Computed properties of ZnSeSC2O6F6 (R3)

ZnSeSC2O6F6 was modelled from ZnS2C2O6F6 (R-3) by replacing 50% of the S by Se in an ordered pattern.

Structure relaxed by r2SCAN+D3(BJ) in our DFT code. Relaxed separately: the hybrid HSE06+D3(BJ) (our DFT code) and rVV10 (our DFT code).

Computing times, on virtual CPUs of a shared AMD EPYC server
Method | k-points | One run
r2SCAN+D3(BJ) (our DFT code) | 5×5×5 | 78 s on 1 CPU
rVV10 (our DFT code) | 5×5×5 | 58 s on 1 CPU
r2SCAN+D4 (VASP) | 5×5×5 | not given
MVS (VASP) | 5×5×5 | not given
r2SCAN0 (our DFT code) | 3×3×3 | 92 s on 2 CPUs
HSE06+D3(BJ) (our DFT code) | 3×3×3 | 90 s on 1 CPU
One run is the wall time to compute the 17-atom cell from scratch, at fixed geometry with those k-points, plus any analysis of its bands, orbitals and charges, which differs between methods. Semilocal runs correct the energies, forces and stresses of HSE06+D3(BJ) (our DFT code) for a coarse k-mesh, and a single run's time leaves them out.

The formation energy's elemental references include diamond-cubic C and the S8 molecule. HSE06+D3(BJ) (our DFT code): In tests on layered crystals, this functional made a layer's own lattice about 1% too small, and put the layers about 3% too close. The HSE06+D3(BJ) k-mesh is coarse, which can put its gap about 0.05 eV off.

Property | r2SCAN+D3(BJ) | HSE06+D3(BJ) | rVV10
Band gap (eV) | 4.58 | 6.20 | 3.33
Formation energy (eV/atom) | −1.407 | −1.358 | −1.304
Volume per atom (Å³) | 13.28 | 13.71 | 13.62
Bulk modulus (GPa) | n/a | 13 | 18
Harmonic-mean electron mass (m_e) | 1.157 | 1.098 | 1.119

In r2SCAN+D3(BJ) the gap is indirect; the valence edge is mainly O p. Local-orbital LDA in the program GPAW disagrees on the harmonic-mean electron mass, giving 1.652 m_e.

At 0 K, r2SCAN+D3(BJ) finds no imaginary vibration at the zone centre.

data_ZnSeSC2O6F6
_symmetry_space_group_name_H-M 'R3'
_symmetry_Int_Tables_number 146
_cell_length_a 4.992
_cell_length_b 4.992
_cell_length_c 31.393
_cell_angle_alpha 90
_cell_angle_beta 90
_cell_angle_gamma 120
loop_
_atom_site_label
_atom_site_fract_x
_atom_site_fract_y
_atom_site_fract_z
C1 0 0 0.218
C2 0 0 0.7776
O1 0.3672 0.0687 0.0414
O2 0.3265 0.3054 0.2956
F1 0.0264 0.2631 0.2046
F2 0.6396 0.07 0.1253
Se1 0 0 0.2828
S1 0 0 0.7188
Zn1 0 0 0.0019